Li8SbAsV2O12 (C2)

Li8SbAsV2O12 was modelled from Li4SbTaO6 (C2; itself made from Na2IrO3 by substitution) by replacing Ta by V, then replacing 50% of the Sb by As in an ordered pattern. The last PBE run on this cell left a force of 0.07 eV/Å, so it isn't at rest in the electronic state that this run found.

How was it computed?
Structure relaxed by PBE in the program Quantum ESPRESSO. Also run on that structure: AM05+U (VASP; U = 4 eV on V d).

Computing times, on virtual CPUs of a shared server
Method | k-points | One run
PBE (Quantum ESPRESSO) | 6×5×5 | 4.6 min on 16 CPUs
AM05+U (VASP) | 6×5×5 | not given
One run is the wall time to compute the 24-atom cell from scratch, at fixed geometry with those k-points, plus any analysis of its bands, orbitals and charges, which differs between methods.

Bulk Li8SbAsV2O12 was computed with parallel spins. At its relaxed geometry under PBE, one antiparallel start ends about 50 meV per magnetic atom lower, so the moment, gap and stability given are not the ground state's.

Where are the atoms?
Monoclinic, C2 (No. 5), with a = 9.835 Å, b = 8.912 Å, c = 5.188 Å, β = 99.3°
Li 2b (0, 0.506, 1/2), 2a (0, 0.997, 0), 4c (0.257, 0.501, 0.239), 4c (0.247, 0.337, 0.715), 4c (0.256, 0.161, 0.258)
O 4c (0.115, 0.175, 0.856), 4c (0.112, 0.685, 0.372), 4c (0.392, 0.324, 0.156), 4c (0.116, 0.322, 0.359), 4c (0.382, 0.003, 0.108), 4c (0.387, 0.490, 0.602)
As 2b (0, 0.831, 1/2)
Sb 2a (0, 0.335, 0)
V 2b (0, 0.160, 1/2), 2a (0, 0.677, 0)

What is known of its stability?
At 0 K, the machine-learned potential PET-OMat-S finds no imaginary vibration in a supercell of 48 atoms.

What does the calculation predict?
Property | Method and value
Band gap (eV) | PBE gives 0.00, AM05+U gives 1.71
Formation energy (eV/atom) | PBE gives −1.943
Spin moment per atom (μB) | PBE gives 0.17, AM05+U gives 0.17
Volume per atom (Å³) | PBE gives 9.35

It has no band gap in PBE, and the states at the Fermi level are mainly V d. Local-orbital PBEsol in the program CP2K has no result, as it didn't converge within the allowed steps.